Relaxed structures: TaNb4N5

One point defect at a time was put into TaNb4N5: N vacancy (site 2 of 3); Nb vacancy (site 1 of 2); Ta vacancy. The perfect cell has 40 atoms. Its lattice was held, and the atoms relaxed.

TaNb4N5 (P-6m2), relaxed in r2SCAN+rVV10:
{"group": "P-6m2", "cell": {"a": 2.944, "c": 14.373}, "sites": [["N", "1a", 0, 0, 0], ["N", "2g", 0, 0, 0.2], ["N", "2g", 0, 0, 0.4009], ["Nb", "2h", "1/3", "2/3", 0.1], ["Nb", "2h", "1/3", "2/3", 0.2999], ["Ta", "1d", "1/3", "2/3", 0.5]]}

A neutral N vacancy (site 2 of 3) in TaNb4N5 (P-6m2), 40-atom cell, relaxed in r2SCAN:
{"group": "P3m1", "cell": {"a": 5.9, "c": 14.387}, "sites": [["N", "1a", 0, 0, 0.4021], ["N", "1a", 0, 0, 0.5995], ["N", "1a", 0, 0, 0.7994], ["N", "1a", 0, 0, 0.9988], ["N", "3d", 0.0001, 0.5001, 0.7999], ["N", "3d", 0.0002, 0.5001, 0.5991], ["N", "3d", 0.0005, 0.5002, 0.9997], ["N", "3d", 0.0005, 0.5003, 0.4013], ["N", "3d", 0.0008, 0.5004, 0.2001], ["Nb", "1c", "2/3", "1/3", 0.1003], ["Nb", "1c", "2/3", "1/3", 0.2995], ["Nb", "1c", "2/3", "1/3", 0.7001], ["Nb", "1c", "2/3", "1/3", 0.8993], ["Nb", "3d", 0.1664, 0.3328, 0.8996], ["Nb", "3d", 0.1665, 0.3331, 0.0983], ["Nb", "3d", 0.1666, 0.3331, 0.3016], ["Nb", "3d", 0.1667, 0.3334, 0.7001], ["Ta", "1c", "2/3", "1/3", 0.5008], ["Ta", "3d", 0.1664, 0.3328, 0.5004]]}

A neutral N vacancy (site 2 of 3) in TaNb4N5 (P-6m2), 40-atom cell, relaxed in PBEsol:
{"group": "P3m1", "cell": {"a": 5.865, "c": 14.299}, "sites": [["N", "1a", 0, 0, 0.4011], ["N", "1a", 0, 0, 0.5998], ["N", "1a", 0, 0, 0.7996], ["N", "1a", 0, 0, 0.9995], ["N", "3d", 0.0002, 0.5001, 0.8001], ["N", "3d", 0.0002, 0.5001, 0.5994], ["N", "3d", 0.0004, 0.5002, 0.1999], ["N", "3d", 0.0006, 0.5003, 0.9997], ["N", "3d", 0.0006, 0.5003, 0.401], ["Nb", "1c", "2/3", "1/3", 0.1003], ["Nb", "1c", "2/3", "1/3", 0.2994], ["Nb", "1c", "2/3", "1/3", 0.7002], ["Nb", "1c", "2/3", "1/3", 0.8994], ["Nb", "3d", 0.1664, 0.3328, 0.8998], ["Nb", "3d", 0.1666, 0.3333, 0.0985], ["Nb", "3d", 0.1667, 0.3333, 0.3012], ["Nb", "3d", 0.1667, 0.3334, 0.7002], ["Ta", "1c", "2/3", "1/3", 0.5007], ["Ta", "3d", 0.1664, 0.3328, 0.5003]]}

A neutral Nb vacancy (site 1 of 2) in TaNb4N5 (P-6m2), 40-atom cell, relaxed in r2SCAN:
{"group": "P3m1", "cell": {"a": 5.9, "c": 14.387}, "sites": [["N", "1b", "1/3", "2/3", 0.0031], ["N", "1b", "1/3", "2/3", 0.1969], ["N", "1b", "1/3", "2/3", 0.4008], ["N", "1b", "1/3", "2/3", 0.5991], ["N", "1b", "1/3", "2/3", 0.8], ["N", "3d", 0.3317, 0.1659, 0.8023], ["N", "3d", 0.332, 0.166, 0.5991], ["N", "3d", 0.3322, 0.1661, 0.3987], ["N", "3d", 0.3511, 0.1755, 0.2008], ["N", "3d", 0.3512, 0.1756, 0.9992], ["Nb", "1a", 0, 0, 0.289], ["Nb", "1a", 0, 0, 0.7022], ["Nb", "1a", 0, 0, 0.9111], ["Nb", "3d", 0.0002, 0.5001, 0.7009], ["Nb", "3d", 0.5017, 0.0033, 0.9013], ["Nb", "3d", 0.5017, 0.0033, 0.2986], ["Nb", "3d", 0.5055, 0.011, 0.1], ["Ta", "1a", 0, 0, 0.4979], ["Ta", "3d", 0.0003, 0.5001, 0.4992]]}

A neutral Nb vacancy (site 1 of 2) in TaNb4N5 (P-6m2), 40-atom cell, relaxed in PBEsol:
{"group": "P3m1", "cell": {"a": 5.865, "c": 14.299}, "sites": [["N", "1b", "1/3", "2/3", 0.0025], ["N", "1b", "1/3", "2/3", 0.1974], ["N", "1b", "1/3", "2/3", 0.4006], ["N", "1b", "1/3", "2/3", 0.5994], ["N", "1b", "1/3", "2/3", 0.8], ["N", "3d", 0.3315, 0.1658, 0.8023], ["N", "3d", 0.3319, 0.166, 0.5994], ["N", "3d", 0.3319, 0.166, 0.3985], ["N", "3d", 0.3513, 0.1757, 0.2009], ["N", "3d", 0.3515, 0.1757, 0.999], ["Nb", "1a", 0, 0, 0.289], ["Nb", "1a", 0, 0, 0.7023], ["Nb", "1a", 0, 0, 0.9109], ["Nb", "3d", 0.0002, 0.5001, 0.701], ["Nb", "3d", 0.5015, 0.0031, 0.9013], ["Nb", "3d", 0.5016, 0.0031, 0.2985], ["Nb", "3d", 0.5048, 0.0096, 0.0999], ["Ta", "1a", 0, 0, 0.4979], ["Ta", "3d", 0.0002, 0.5001, 0.4992]]}

A neutral Ta vacancy in TaNb4N5 (P-6m2), 40-atom cell, relaxed in r2SCAN:
{"group": "P-6m2", "cell": {"a": 5.9, "c": 14.387}, "sites": [["N", "1c", "1/3", "2/3", 0], ["N", "2h", "1/3", "2/3", 0.2003], ["N", "2h", "1/3", "2/3", 0.4051], ["N", "3j", 0.3319, 0.1659, 0], ["N", "6n", 0.3314, 0.1657, 0.2026], ["N", "6n", 0.3517, 0.1758, 0.4005], ["Nb", "2g", 0, 0, 0.1021], ["Nb", "2g", 0, 0, 0.3108], ["Nb", "6n", 0.0002, 0.5001, 0.1008], ["Nb", "6n", 0.5017, 0.0034, 0.3012], ["Ta", "3k", 0.5069, 0.0139, 0.5]]}

A neutral Ta vacancy in TaNb4N5 (P-6m2), 40-atom cell, relaxed in r2SCAN+rVV10:
{"group": "P-6m2", "cell": {"a": 5.887, "c": 14.373}, "sites": [["N", "1c", "1/3", "2/3", 0], ["N", "2h", "1/3", "2/3", 0.2003], ["N", "2h", "1/3", "2/3", 0.405], ["N", "3j", 0.3319, 0.1659, 0], ["N", "6n", 0.3313, 0.1657, 0.2026], ["N", "6n", 0.3512, 0.1756, 0.4005], ["Nb", "2g", 0, 0, 0.1021], ["Nb", "2g", 0, 0, 0.3109], ["Nb", "6n", 0.0002, 0.5001, 0.1008], ["Nb", "6n", 0.5016, 0.0033, 0.3012], ["Ta", "3k", 0.5067, 0.0134, 0.5]]}
